Crystal record: Tl2BaCd2Se4 (C2/m)

This crystal was modelled from Cs2BaCd2Se4 (C2/m) by replacing Cs by Tl.

We optimised the atoms and lattice with plane-wave PBEsol in VASP, keeping the symmetry. We then ran the hybrid HSE06 (VASP) on the result. For comparison we relaxed it with the machine-learned potential PET-OMat-S and r2SCAN (VASP).

Computing times, on virtual CPUs of a shared Intel Xeon server
Method | k-points | One run
PBEsol (VASP) | 6×3×6 | 3.3 min on 2 CPUs
r2SCAN (VASP) | 6×3×6 | 2.6 min on 6 CPUs
MGGAC (VASP) | 6×3×6 | 5.2 min on 2 CPUs
B3LYP (VASP) | 3×2×3 | 2.5 min on 16 CPUs
HSE06 (VASP) | 3×2×3 | 3.1 min on 16 CPUs
PET-OMat-S | n/a | under 1 s on 1 CPU
One run is the wall time to compute the 9-atom cell from scratch, at fixed geometry with those k-points, plus any analysis of its bands, orbitals and charges, which differs between methods.

Spin-orbit coupling is left out of the properties listed below, though the crystal holds Tl.

Monoclinic, C2/m (No. 12), with a = 16.865 Å, b = 4.323 Å, c = 7.986 Å, β = 110.1°
Se 4i (0.2101, 0, 0.197), 4i (0.4702, 0, 0.268)
Cd 4i (0.3227, 0, 0.016)
Tl 4i (0.1168, 0, 0.553)
Ba 2a (0, 0, 0)

Band gap (eV): PBEsol gives 1.22, HSE06 gives 2.01, r2SCAN gives 1.79
Formation energy (eV/atom): PBEsol gives −0.765, PET-OMat-S gives −0.815, r2SCAN gives −0.961
Volume per atom (Å³): PBEsol gives 30.39, PET-OMat-S gives 33.60, r2SCAN gives 32.40
Bulk modulus (GPa): PBEsol gives 21
Shear modulus (GPa): PBEsol gives 7
Debye temperature from elasticity (K): PBEsol gives 107
Highest TO phonon at Γ (cm⁻¹): PET-OMat-S gives 173, r2SCAN gives 186

In PBEsol the gap is indirect; the valence edge is mainly Se p; the conduction edge is mainly Tl p, Se p and Se s.

At 0 K, r2SCAN finds almost no stiffness against one strain.